Mn4Al3Zn (I4/mmm)

This crystal was built from MnAl (P4/mmm) by replacing 25% of the Al by Zn in an ordered pattern.

Our DFT code relaxed the cell in r2SCAN, with our DFT code's soft PAW datasets, plane waves to 500 eV, Gaussian smearing of 0.1 eV. A copy was also relaxed with the hybrid HSE06 (our DFT code) and PBEsol (our DFT code).

Computing times, on virtual CPUs of a shared AMD EPYC server
Method | k-points | One run
r2SCAN (our DFT code) | 10×10×10 | 2.4 min on 1 CPU
PBEsol (our DFT code) | 10×10×10 | 77 s on 1 CPU
HSE06 (our DFT code) | 8×8×8 | 2.5 min on 16 CPUs
RPA@PBEsol (VASP) | n/a | not given
PBEsol+DMFT (w2dynamics) | 10×10×10 | not given
One run is the wall time to compute the 8-atom cell from scratch, at fixed geometry with those k-points, plus any analysis of its bands, orbitals and charges, which differs between methods. The RPA's time for a cell covers about twenty starts of its program, on the primitive cell and several k-meshes, which count as one run. DMFT's k-points and times are for primitive cells, which can have fewer atoms, and one run covers its bands and all the iterations of its loop.

r2SCAN tends to overstate a metal's moments. The formation energy's elemental references include antiferromagnetic fcc Mn. HSE06 tends to make a metal's bands too wide and its moments too large, so a GGA is often nearer to measurement. The density of states is a broadened average over interpolated bands, and can be 20% or more from the value at the Fermi level itself. Bulk Mn4Al3Zn was computed with parallel spins. At its relaxed geometry under PBEsol, the lower of two antiparallel starts ends about 25 meV per magnetic atom higher, and no other order was tried. That test may not hold for r2SCAN, which finds much larger moments.

Property | r2SCAN | HSE06 | PBEsol
Formation energy (eV/atom) | −0.254 | n/a | −0.150
Spin moment per atom (μB) | 1.45 | 1.95 | 1.20
Volume per atom (Å³) | 13.55 | n/a | 12.75
Bulk modulus (GPa) | n/a | n/a | 141
Density of states within 0.4 eV of E_F (states/eV per atom) | 0.54 | 0.33 | 0.62
Shear modulus (GPa) | n/a | n/a | 84

It has no band gap in r2SCAN, and the states at the Fermi level are mainly Mn d. It has none in HSE06 either. Dynamical mean-field theory (PBEsol+DMFT in w2dynamics; U = 6 eV and J = 0.76 eV on Mn d) describes the paramagnet at 600 K. Such results depend on U and J. The paramagnet is a bad metal, in which d electrons of Mn scatter too strongly to form quasiparticles, so it has no mass enhancement. It has unscreened d moments of up to 2.7 μB.

At 0 K, PBEsol finds no imaginary vibration at the zone centre. Its r2SCAN energy of mixing from MnAl and MnZn in the P4/mmm structure is +10 meV/atom. The RPA's numerical error is about 5 meV per atom in a crystal with a clear gap and 15 in one without (40 in a magnetic metal), or at times three times that, so it doesn't resolve smaller differences. Its formation energies count from magnetic elements whose own energies can be 0.1 to 0.2 eV per atom off. In RPA@PBEsol (VASP), at the r2SCAN geometry and so with some strain energy, this crystal's formation energy from the elements is −0.208 eV/atom, and its energy of mixing from MnAl and MnZn in the P4/mmm structure is −5.5 meV/atom.

The crystal is tetragonal (I4/mmm). Its primitive cell in POSCAR format:
Mn4Al3Zn
1.0
2.7209 2.7209 3.6608
-2.7209 2.7209 -3.6608
-2.7209 2.7209 3.6608
Zn Al Mn
1 3 4
Direct
0.5 0 0
0.5 0.5 0.5
0 0 0.5
0 0.5 0
0 0 0
0 0.5 0.5
0.5 0 0.5
0.5 0.5 0